Tetragonal EuPtAgGe2 from first principles

This crystal was derived from SrPdAgGe2 (I-4m2) by replacing Pd by Pt, then replacing Sr by Eu.

We optimised the atoms and lattice with plane-wave PBEsol in our DFT code, keeping the symmetry. For comparison we relaxed it with the hybrid HSE06 (our DFT code) and PBEsol+U (VASP; U = 6 eV on Eu f).

Computing times, on virtual CPUs of a shared AMD EPYC server
Method | k-points | One run
PBEsol (our DFT code) | 9×9×9 | 2.2 min on 1 CPU
PBEsol+U (VASP) | 9×9×9 | not given
r2SCAN (our DFT code) | 9×9×9 | 2 min on 1 CPU
HSE06 (our DFT code) | 7×7×7 | 73 s on 8 CPUs
One run is the wall time to compute the 5-atom cell from scratch, at fixed geometry with those k-points, plus any analysis of its bands, orbitals and charges, which differs between methods.

PBEsol: Without U the 4f levels lie too near the Fermi level. HSE06: An open 4f shell can settle in one of several states, which need not be the lowest. PBEsol+U: An open 4f shell can settle in one of several states. HSE06 tends to make a metal's bands too wide and its moments too large, so a GGA is often nearer to measurement. Bulk EuPtAgGe2 was computed with parallel spins. At its relaxed geometry under PBEsol, the lower of two antiparallel starts ends about 15 meV per magnetic atom lower, so the moment, gap and stability given are not the ground state's.

The crystal is tetragonal (I-4m2). Its primitive cell in fractional coordinates:
a, b, c = 5.989, 5.989, 4.327 Å; α, β, γ = 68.82°, 68.82°, 42.36°
Ge 0.3805 0.3805 0.6195
Ge 0.6195 0.6195 0.3805
Eu 0 0 0
Pt 0.75 0.75 0.75
Ag 0.25 0.25 0.25

Property | PBEsol | HSE06 | PBEsol+U
Formation energy (eV/atom) | −0.611 | −0.573 | n/a
Spin moment per atom (μB) | 1.36 | 1.43 | 1.41
Volume per atom (Å³) | 19.28 | 20.22 | 19.77
Bulk modulus (GPa) | 98 | 87 | n/a

It has no band gap in PBEsol, and the states at the Fermi level are mainly Eu f. It has none in HSE06 either. mBEEF in the program VASP has no result, as its relaxation didn't settle in 14 steps.

At 0 K, PBEsol finds no imaginary vibration at the zone centre, though the machine-learned potential SevenNet-0 finds a vibration that is very soft or unstable.